Relaxed structures: W2Fe4ZnSn

In W2Fe4ZnSn, the spins of the Fe atoms were started parallel, alternating in sign from one plane of Fe to the next, or absent. Indices refer to the conventional cell of the ordered crystal (R-3m). On the cubic axes of the simpler crystal in which Zn and Sn aren't told apart, (10-10) is of the type {211}. The atoms, the lattice and the sizes of the moments relaxed in each state.

W2Fe4ZnSn (started in R-3m), spins alternating (10-10) planes, relaxed in PBE:
{"group": "C2/m", "cell": {"a": 7.524, "b": 4.105, "c": 7.574, "beta": 113.8}, "sites": [["Fe", "4i", 0.1217, 0, 0.3663], ["Fe", "4i", 0.1279, 0.5, 0.8814], ["Sn", "2d", 0, 0.5, 0.5], ["W", "4i", 0.2411, 0.5, 0.2368], ["Zn", "2a", 0, 0, 0]]}

W2Fe4ZnSn (R-3m), no spin, relaxed in PBE:
{"group": "R-3m", "cell": {"a": 4.177, "c": 21.096}, "sites": [["Fe", "6c", 0, 0, 0.1175], ["Fe", "6c", 0, 0, 0.373], ["Sn", "3b", 0, 0, 0.5], ["W", "6c", 0, 0, 0.2545], ["Zn", "3a", 0, 0, 0]]}
